Tetragonal Hf4CoBi2 from first principles

The starting structure is a calculated one, made by putting other elements into a structure from the Materials Project or the Crystallography Open Database and relaxing it with the learned potential PET-OMat.

The geometry is from r2SCAN (our DFT code, 500 eV cutoff) under symmetry constraints. Single-point runs followed with the hybrid HSE06 (our DFT code). Values from PBEsol (our DFT code) and the machine-learned potential PET-OMat-S follow a separate relaxation.

Computing times, on virtual CPUs of a shared AMD EPYC server
Method | k-points | One run
r2SCAN (our DFT code) | 7×7×7 | 70 s on 6 CPUs
r2SCAN (VASP) | 7×7×7 | not given
PBEsol (our DFT code) | 7×7×7 | 78 s on 8 CPUs
r2SCAN+rVV10 (our DFT code) | 7×7×7 | 50 s on 4 CPUs
HSE06 (our DFT code) | 7×7×7 | 4.6 min on 16 CPUs
PET-OMat-S | n/a | under 1 s on 1 CPU
One run is the wall time to compute the 14-atom cell from scratch, at fixed geometry with those k-points, plus any analysis of its bands, orbitals and charges, which differs between methods.

The properties listed below are for a state with no moment on Co. HSE06 tends to make a metal's bands too wide and its moments too large, so a GGA is often nearer to measurement. The density of states is a broadened average over interpolated bands, and can be 20% or more from the value at the Fermi level itself.

{"space_group": "I4/mcm (No. 140)", "abc_angstrom": [11.02, 11.02, 5.155], "angles": [90, 90, 90], "sites": [["Co", "4a", 0, 0, 0.25], ["Hf", "16k", 0.0814, 0.1949, 0], ["Bi", "8h", 0.3607, 0.1393, 0]]}

Property | Method and value
Formation energy (eV/atom) | r2SCAN gives −0.327, PBEsol gives −0.362, PET-OMat-S gives −0.277
Volume per atom (Å³) | r2SCAN gives 22.36, PBEsol gives 21.73, PET-OMat-S gives 22.77
Bulk modulus (GPa) | PBEsol gives 93, PET-OMat-S gives 78
Density of states within 0.4 eV of E_F (states/eV per atom) | r2SCAN gives 0.68, HSE06 gives 0.49, PBEsol gives 0.76
Shear modulus (GPa) | PBEsol gives 56, PET-OMat-S gives 38
Debye temperature from elasticity (K) | PBEsol gives 246, PET-OMat-S gives 205
Highest phonon at Γ (cm⁻¹) | PBEsol gives 308, PET-OMat-S gives 262

It has no band gap in r2SCAN, and the states at the Fermi level are mainly Hf d. It has none in HSE06 either.

At 0 K, PBEsol finds no imaginary vibration at the zone centre.